Relaxed structures: Ti3VO8

In Ti3VO8, every V atom was replaced by Nb or Ta. Each began in the structure of Ti3VO8, and the atoms and the lattice relaxed within its symmetry.

Ti3TaO8 (P2/m), held on the lattice of Ti3VO8, spin-polarized, relaxed in PBE (VASP):
{"group": "P2/m", "cell": {"a": 4.642, "b": 2.935, "c": 9.289, "beta": 90.23}, "sites": [["O", "2m", 0.1957, 0, 0.9022], ["O", "2m", 0.2081, 0, 0.3983], ["O", "2n", 0.299, 0.5, 0.6532], ["O", "2n", 0.3034, 0.5, 0.1501], ["Ta", "1f", 0, 0.5, 0.5], ["Ti", "1b", 0, 0.5, 0], ["Ti", "2m", 0.4933, 0, 0.7614]]}
